Relaxed structures: CdI2

In a sheet of CdI2, every Cd atom was replaced by Mg or Cu. Each began in the structure of CdI2, and the atoms and the in-plane lattice relaxed within its symmetry.

A sheet of CuI2, unstable to distortion according to a learned potential, relaxed in PBEsol (GPAW):
3
Lattice="3.837 0 0 -1.9185 3.323 0 0 0 16.1633" pbc="T T F"
I 1.919 1.108 6.485
Cu 0 0 8.082
I 0 2.215 9.678
